Relaxed structures: HgZnO2

One point defect at a time was put into HgZnO2: O vacancy (1-fold site); Hg vacancy; Cu interstitial. The perfect cell has 28 atoms. Its lattice was held, and the atoms relaxed.

HgZnO2 (R3m), relaxed in PBEsol (VASP):
{"group": "R3m", "cell": {"a": 3.331, "c": 17.796}, "sites": [["Hg", "3a", 0, 0, 0.5085], ["O", "3a", 0, 0, 0.1083], ["O", "3a", 0, 0, 0.6323], ["Zn", "3a", 0, 0, 0.0009]]}

A neutral Hg vacancy in HgZnO2 (R3m), 28-atom cell, spin-polarized, relaxed in PBEsol (VASP):
{"group": "R3", "cell": {"a": 8.812, "c": 17.796}, "sites": [["Hg", "9b", 0.0707, 0.482, 0.1251], ["Hg", "9b", 0.1436, 0.7291, 0.7936], ["O", "3a", 0, 0, 0.3995], ["O", "3a", 0, 0, 0.9274], ["O", "9b", 0.0462, 0.2397, 0.5824], ["O", "9b", 0.0585, 0.2474, 0.0642], ["O", "9b", 0.1452, 0.7146, 0.9179], ["O", "9b", 0.1468, 0.7015, 0.3909], ["Zn", "3a", 0, 0, 0.2905], ["Zn", "9b", 0.0473, 0.2331, 0.9545], ["Zn", "9b", 0.1437, 0.7138, 0.2841]]}

A neutral Cu interstitial in HgZnO2 (R3m), 28-atom cell, relaxed in PBEsol (VASP):
29
Lattice="1.6654 -4.8076 5.9321 -3.3308 -3.8461 -5.9321 4.9962 -0.9615 -5.9321" pbc="T T T"
O 1.728 -6.541 -7.903
O -0.186 -3.904 -7.912
O 3.454 -3.84 -7.789
Zn 1.605 -6.724 -6.018
Zn 0.045 -3.864 -6.006
Zn 3.337 -3.94 -5.857
O 3.312 -7.736 -5.498
O -1.646 -4.817 -5.422
O 1.652 -4.83 -5.336
O 3.309 -1.943 -5.349
Hg 2.803 -8.011 -3.462
Hg 0.177 -2.097 -3.278
Hg -1.632 -4.619 -3.232
Hg 5.046 -4.499 -3.226
Hg 1.668 -5.093 -3.124
Hg 3.204 -2.107 -3.121
Hg -0.341 -7.751 -3.039
O -0.108 -5.789 -1.992
Cu 4.445 -6.963 -1.905
O 1.615 -3.082 -1.939
O 3.446 -5.447 -1.83
Zn -0.012 -5.783 -0.079
Zn 0.011 -0.084 -0.08
Zn 1.675 -2.895 -0.044
Zn 3.292 -5.677 0.105
O 1.648 -6.739 0.49
O 0.03 -3.904 0.568
O 3.332 -3.784 0.663
O 1.387 -5.038 3.962
